Relaxed structures: HfTiSe4

In HfTiSe4, every Ti atom was replaced by V, Zr or Sn. Each began in the structure of HfTiSe4, and the atoms and the lattice relaxed within its symmetry.

HfVSe4 (P-3m1), spin-polarized, unstable to distortion according to a learned potential, relaxed in PBE+D3(BJ) (VASP):
{"group": "P-3m1", "cell": {"a": 3.557, "c": 11.793}, "sites": [["Hf", "1b", 0, 0, 0.5], ["Se", "2d", "1/3", "2/3", 0.3596], ["Se", "2d", "1/3", "2/3", 0.8757], ["V", "1a", 0, 0, 0]]}

HfZrSe4 (P-3m1), relaxed in PBE+D3(BJ) (VASP):
{"group": "P-3m1", "cell": {"a": 3.725, "c": 12.117}, "sites": [["Hf", "1b", 0, 0, 0.5], ["Se", "2d", "1/3", "2/3", 0.3696], ["Se", "2d", "1/3", "2/3", 0.8676], ["Zr", "1a", 0, 0, 0]]}

HfSnSe4 (P-3m1), held on the lattice of HfTiSe4, relaxed in PBE+D3(BJ) (VASP):
{"group": "P-3m1", "cell": {"a": 3.608, "c": 11.896}, "sites": [["Hf", "1b", 0, 0, 0.5], ["Se", "2d", "1/3", "2/3", 0.3638], ["Se", "2d", "1/3", "2/3", 0.8609], ["Sn", "1a", 0, 0, 0]]}
